LiBiSb7InTe14 (Pm)

LiBiSb7InTe14 was derived from LiBi8InTe14 (P2/m; itself made from GeBi4Te7 by substitution) by replacing 87.5% of the Bi by Sb in an ordered pattern.

How was it computed?
VASP relaxed the cell in PBE+D3(BJ), with PBE PAW potentials (Li_sv, In_d, Sb, Te, Bi_d), a 520 eV cutoff, Gaussian smearing of 0.02 eV. A copy was also relaxed with the machine-learned potential MACE-MPA-0+D3(BJ).

Computing times, on virtual CPUs of a shared server
Method | k-points | One run
PBE+D3(BJ) (VASP) | 3×5×1 | 14 min on 2 CPUs
HSE06 (VASP) | 2×3×1 | 12 min on 8 CPUs
MACE-MPA-0+D3(BJ) | n/a | under 1 s on 1 CPU
One run is the wall time to compute the 24-atom cell from scratch, at fixed geometry with those k-points, plus any analysis of its bands, orbitals and charges, which differs between methods.

Where are the atoms?
The crystal is monoclinic (Pm). Its primitive cell in POSCAR format:
LiBiSb7InTe14
1.0
0 -0.0029 7.4049
4.2949 0 0
0 23.1594 -0.0002
Li In Te Sb Bi
1 1 14 7 1
Direct
0.9999 0 0.0003
0.5 0.5 0.0004
0.3216 0 0.9299
0.0043 0 0.4986
0.9918 0 0.7719
0.0082 0 0.2296
0.1625 0.5 0.0703
0.1657 0.5 0.3396
0.3267 0 0.6603
0.8373 0.5 0.9305
0.4957 0.5 0.4973
0.5012 0.5 0.7718
0.4994 0.5 0.2286
0.6784 0 0.0712
0.6682 0 0.3401
0.839 0.5 0.6609
0.1667 0.5 0.841
0.3337 0 0.4123
0.1662 0.5 0.5858
0.334 0 0.1519
0.6662 0 0.8488
0.8322 0.5 0.415
0.8341 0.5 0.16
0.667 0 0.5838

What does the calculation predict?
Property | PBE+D3(BJ) | MACE-MPA-0+D3(BJ)
Formation energy (eV/atom) | −0.207 | −0.223
Volume per atom (Å³) | 30.69 | 30.95
Bulk modulus (GPa) | n/a | 38

It has no band gap in PBE+D3(BJ).

What is known of its stability?
At 0 K, MACE-MPA-0+D3(BJ) finds no imaginary vibration in a supercell of 48 atoms.